Relaxed structures: Ta2VC3

Biaxial strain was applied to Ta2VC3 in the (100) plane. Positive strain is tensile. Indices refer to the conventional cell of the ordered crystal (Immm). On the cubic axes of the simpler crystal in which V and Ta aren't told apart, (100) is of the type {110}. The atoms and the rest of the lattice relaxed, so that the only stress is the imposed one.

Ta2VC3 (Immm), -2.4% biaxial strain in the (100) plane, relaxed in PBEsol (GPAW):
{"group": "Immm", "cell": {"a": 3.13, "b": 4.261, "c": 9.01}, "sites": [["C", "2b", 0, 0.5, 0.5], ["C", "4j", 0, 0.5, 0.162], ["Ta", "4i", 0, 0, 0.166], ["V", "2c", 0, 0, 0.5]]}

Ta2VC3 (Immm), -1.2% biaxial strain in the (100) plane, relaxed in PBEsol (GPAW):
{"group": "Immm", "cell": {"a": 3.106, "b": 4.313, "c": 9.121}, "sites": [["C", "2b", 0, 0.5, 0.5], ["C", "4j", 0, 0.5, 0.162], ["Ta", "4i", 0, 0, 0.1657], ["V", "2c", 0, 0, 0.5]]}

Ta2VC3 (Immm), +1.2% biaxial strain in the (100) plane, relaxed in PBEsol (GPAW):
{"group": "Immm", "cell": {"a": 3.061, "b": 4.418, "c": 9.343}, "sites": [["C", "2b", 0, 0.5, 0.5], ["C", "4j", 0, 0.5, 0.162], ["Ta", "4i", 0, 0, 0.165], ["V", "2c", 0, 0, 0.5]]}

Ta2VC3 (Immm), +2.4% biaxial strain in the (100) plane, relaxed in PBEsol (GPAW):
{"group": "Immm", "cell": {"a": 3.041, "b": 4.47, "c": 9.454}, "sites": [["C", "2b", 0, 0.5, 0.5], ["C", "4j", 0, 0.5, 0.162], ["Ta", "4i", 0, 0, 0.1647], ["V", "2c", 0, 0, 0.5]]}

Ta2VC3 (Immm), +2.4% biaxial strain in the (100) plane, other dimensions held, relaxed in PBEsol (GPAW):
{"group": "Immm", "cell": {"a": 3.083, "b": 4.47, "c": 9.454}, "sites": [["C", "2b", 0, 0.5, 0.5], ["C", "4j", 0, 0.5, 0.1626], ["Ta", "4i", 0, 0, 0.1647], ["V", "2c", 0, 0, 0.5]]}
